Relaxed structures: YLuCu4O8

In YLuCu4O8, every Cu atom was replaced by Ag or Au. Each began in the structure of YLuCu4O8, and the atoms and the lattice relaxed within its symmetry.

YLuAg4O8 (I-4), relaxed in PBEsol (VASP):
{"group": "I-4", "cell": {"a": 5.852, "c": 9.952}, "sites": [["Ag", "8g", 0.0014, 0.2507, 0.625], ["Lu", "2a", 0, 0, 0], ["O", "8g", 0.1542, 0.8191, 0.8074], ["O", "8g", 0.1616, 0.318, 0.4438], ["Y", "2c", 0, 0.5, 0.25]]}

YLuAu4O8 (I-4), unstable to distortion according to a learned potential, relaxed in PBEsol (VASP):
{"group": "I-4", "cell": {"a": 5.926, "c": 9.955}, "sites": [["Au", "8g", 0.0018, 0.2504, 0.625], ["Lu", "2a", 0, 0, 0], ["O", "8g", 0.1588, 0.8204, 0.8068], ["O", "8g", 0.1659, 0.3189, 0.4442], ["Y", "2c", 0, 0.5, 0.25]]}

YLuAu4O8 (I-4), held on the lattice of YLuCu4O8, relaxed in r2SCAN (VASP):
{"group": "I-4", "cell": {"a": 5.607, "c": 9.54}, "sites": [["Au", "8g", 0.0017, 0.2501, 0.6251], ["Lu", "2a", 0, 0, 0], ["O", "8g", 0.1516, 0.8298, 0.8094], ["O", "8g", 0.1591, 0.3289, 0.4418], ["Y", "2c", 0, 0.5, 0.25]]}

YLuAu4O8 (I-4), held on the lattice of YLuCu4O8, relaxed in PBEsol (VASP):
{"group": "I-4", "cell": {"a": 5.584, "c": 9.505}, "sites": [["Au", "8g", 0.0016, 0.25, 0.6251], ["Lu", "2a", 0, 0, 0], ["O", "8g", 0.1517, 0.8305, 0.8096], ["O", "8g", 0.159, 0.3295, 0.4417], ["Y", "2c", 0, 0.5, 0.25]]}
